Relaxed structures: CrSe

In CrSe, every Se atom was replaced by S or Te. Each began in the structure of CrSe, and the atoms and the lattice relaxed within its symmetry.

CrSe (P63/mmc), spin-polarized, not the ground state, relaxed in r2SCAN (our DFT code):
{"group": "P6_3/mmc", "cell": {"a": 3.779, "c": 6.226}, "sites": [["Cr", "2a", 0, 0, 0], ["Se", "2c", "1/3", "2/3", 0.25]]}

CrSe (P63/mmc), spin-polarized, not the ground state, relaxed in BEEF-vdW (VASP):
{"group": "P6_3/mmc", "cell": {"a": 3.829, "c": 6.276}, "sites": [["Cr", "2a", 0, 0, 0], ["Se", "2c", "1/3", "2/3", 0.25]]}

CrSe (P63/mmc), spin-polarized, not the ground state, relaxed in r2SCAN+rVV10 (our DFT code):
{"group": "P6_3/mmc", "cell": {"a": 3.761, "c": 6.205}, "sites": [["Cr", "2a", 0, 0, 0], ["Se", "2c", "1/3", "2/3", 0.25]]}

CrSe (P63/mmc), spin-polarized, not the ground state, relaxed in HSE06 (our DFT code):
{"group": "P6_3/mmc", "cell": {"a": 3.776, "c": 6.24}, "sites": [["Cr", "2a", 0, 0, 0], ["Se", "2c", "1/3", "2/3", 0.25]]}

CrS (P63/mmc), spin-polarized, not the ground state, relaxed in BEEF-vdW (VASP):
{"group": "P6_3/mmc", "cell": {"a": 3.563, "c": 5.962}, "sites": [["Cr", "2a", 0, 0, 0], ["S", "2c", "1/3", "2/3", 0.25]]}

CrS (P63/mmc), spin-polarized, not the ground state, relaxed in r2SCAN+rVV10 (our DFT code):
{"group": "P6_3/mmc", "cell": {"a": 3.556, "c": 5.997}, "sites": [["Cr", "2a", 0, 0, 0], ["S", "2c", "1/3", "2/3", 0.25]]}

CrTe (P63/mmc), spin-polarized, relaxed in BEEF-vdW (VASP):
{"group": "P6_3/mmc", "cell": {"a": 4.177, "c": 6.454}, "sites": [["Cr", "2a", 0, 0, 0], ["Te", "2c", "1/3", "2/3", 0.25]]}

CrTe (P63/mmc), spin-polarized, relaxed in LDA (Quantum ESPRESSO):
{"group": "P6_3/mmc", "cell": {"a": 3.97, "c": 5.756}, "sites": [["Cr", "2a", 0, 0, 0], ["Te", "2c", "1/3", "2/3", 0.25]]}

CrTe (P63/mmc), spin-polarized, relaxed in r2SCAN+rVV10 (our DFT code):
{"group": "P6_3/mmc", "cell": {"a": 4.106, "c": 6.403}, "sites": [["Cr", "2a", 0, 0, 0], ["Te", "2c", "1/3", "2/3", 0.25]]}

CrTe (P63/mmc), spin-polarized, relaxed in HSE06 (our DFT code):
{"group": "P6_3/mmc", "cell": {"a": 4.124, "c": 6.438}, "sites": [["Cr", "2a", 0, 0, 0], ["Te", "2c", "1/3", "2/3", 0.25]]}

CrS (P63/mmc), held on the lattice of CrSe, spin-polarized, relaxed in r2SCAN (our DFT code):
{"group": "P6_3/mmc", "cell": {"a": 3.779, "c": 6.226}, "sites": [["Cr", "2a", 0, 0, 0], ["S", "2c", "1/3", "2/3", 0.25]]}

CrS (P63/mmc), held on the lattice of CrSe, spin-polarized, relaxed in BEEF-vdW (VASP):
{"group": "P6_3/mmc", "cell": {"a": 3.828, "c": 6.276}, "sites": [["Cr", "2a", 0, 0, 0], ["S", "2c", "1/3", "2/3", 0.25]]}

CrS (P63/mmc), held on the lattice of CrSe, spin-polarized, relaxed in r2SCAN+rVV10 (our DFT code):
{"group": "P6_3/mmc", "cell": {"a": 3.761, "c": 6.203}, "sites": [["Cr", "2a", 0, 0, 0], ["S", "2c", "1/3", "2/3", 0.25]]}

CrS (P63/mmc), held on the lattice of CrSe, spin-polarized, relaxed in HSE06 (our DFT code):
{"group": "P6_3/mmc", "cell": {"a": 3.776, "c": 6.239}, "sites": [["Cr", "2a", 0, 0, 0], ["S", "2c", "1/3", "2/3", 0.25]]}
